Ba3HfPb2O9 (Amm2)

This crystal was built from Ba3HfTi2O9 (Pm; itself made from BaTiO3 by substitution) by replacing Ti by Pb.

We optimised the atoms and lattice with plane-wave PBEsol in VASP, keeping the symmetry. We then ran revPBE (GPAW) on the result. For comparison we relaxed it with the machine-learned potential SevenNet-l3i5.

Computing times, on virtual CPUs of a shared server
Method | k-points | One run
PBEsol (VASP) | 4×6×4 | not given
revPBE (GPAW) | 4×6×4 | 7.5 min on 6 CPUs
SevenNet-l3i5 | n/a | under 1 s on 1 CPU
One run is the wall time to compute the 15-atom cell from scratch, at fixed geometry with those k-points, plus any analysis of its bands, orbitals and charges, which differs between methods.

The relaxed crystal lies within 0.1 Å of the higher symmetry Cmmm. In a test of crystals so near a higher symmetry, about one in twenty had stopped over 1 meV per atom short of its minimum. Spin-orbit coupling is left out of the properties listed below, though the crystal holds Pb.

The crystal is orthorhombic (Amm2). Its primitive cell in extended XYZ format, in Å:
15
Lattice="5.9883 0 0 0 0 4.2458 -2.9941 -8.9909 0" pbc="T T T"
O 4.689 -1.698 0
O 0.218 -0.137 2.123
O 1.695 -1.731 0
O 1.673 -4.766 0
O 3.212 -3.291 2.123
O -1.231 -4.759 0
O -1.231 -7.661 0
O 0.217 -6.21 2.123
O 1.673 -7.654 0
Pb 0.216 -0.172 0
Pb 3.211 -3.256 0
Ba 0.217 -3.222 2.123
Ba 3.21 -6.21 2.123
Ba 3.211 -0.206 2.123
Hf 0.218 -6.21 0

Hf has 6 O at 2.05 to 2.12 Å; Pb has 6 O at 2.12 to 2.16 Å.

Band gap (eV): PBEsol gives 0.24, revPBE gives 0.41
Formation energy (eV/atom): PBEsol gives −2.347, SevenNet-l3i5 gives −2.255
Volume per atom (Å³): PBEsol gives 15.24, SevenNet-l3i5 gives 15.94

In GPAW, PBEsol gives a band gap of 0.32 eV. mBJ in the program VASP has no result, as it failed a test of convergence.

At 0 K, SevenNet-l3i5 finds a vibration that is very soft or unstable.